Crystal record: SrSnTi2O6 (I-42m)

SrSnTi2O6 was built from SrCaTi2O6 (I-42m; itself made from SrTiO3 by substitution) by replacing Ca by Sn.

How was it computed?
Structure relaxed by PBE in our DFT code. Also run on that structure: the hybrid HSE06 (our DFT code) and local-orbital PBE+U (SIESTA; U = 3 eV on Ti 3d). Relaxed separately: the machine-learned potential MACE-MPA-0.

Computing times, on virtual CPUs of a shared Intel Xeon (Granite Rapids) server
Method | k-points | One run
PBE (our DFT code) | 6×6×6 | 23 s on 1 CPU
PBE+U (SIESTA) | 6×6×6 | not given
mBJ (VASP) | 6×6×6 | not given
HSE06 (our DFT code) | 3×3×3 | 34 s on 2 CPUs
MACE-MPA-0 | n/a | under 1 s on 1 CPU
One run is the wall time to compute the 10-atom cell from scratch, at fixed geometry with those k-points, plus any analysis of its bands, orbitals and charges, which differs between methods.

A machine-learned potential finds that this structure, once disturbed, distorts and gains at least 41 meV per atom. The HSE06 k-mesh misses a band edge, which was reached by a step of 0.18 eV along the PBE bands.

What does the calculation predict?
Band gap (eV): PBE gives 1.31, HSE06 gives 2.28, PBE+U gives 1.64
Formation energy (eV/atom): PBE gives −2.666, MACE-MPA-0 gives −2.836
Volume per atom (Å³): PBE gives 12.20, MACE-MPA-0 gives 12.29
Highest TO phonon at Γ (cm⁻¹): PBE gives 773, MACE-MPA-0 gives 768

In PBE the gap is indirect; the valence edge is mainly O p and Sn s; the conduction edge is mainly Ti d.

What is known of its stability?
At 0 K, PBE finds it unstable, with imaginary vibration at the zone centre (down to 178i cm⁻¹).

Where are the atoms?
The crystal is tetragonal (I-42m). Its primitive cell in extended XYZ format, in Å:
10
Lattice="-2.7743 2.7743 3.9617 2.7743 -2.7743 3.9617 2.7743 2.7743 -3.9617" pbc="T T T"
O 1.564 1.564 1.997
O 1.211 -1.211 1.965
O -1.211 1.211 1.965
O 1.211 1.211 5.959
O 0 2.774 0
O 2.774 0 0
Sn 0 0 0
Ti 0 2.774 1.981
Ti 2.774 0 1.981
Sr 0 0 3.962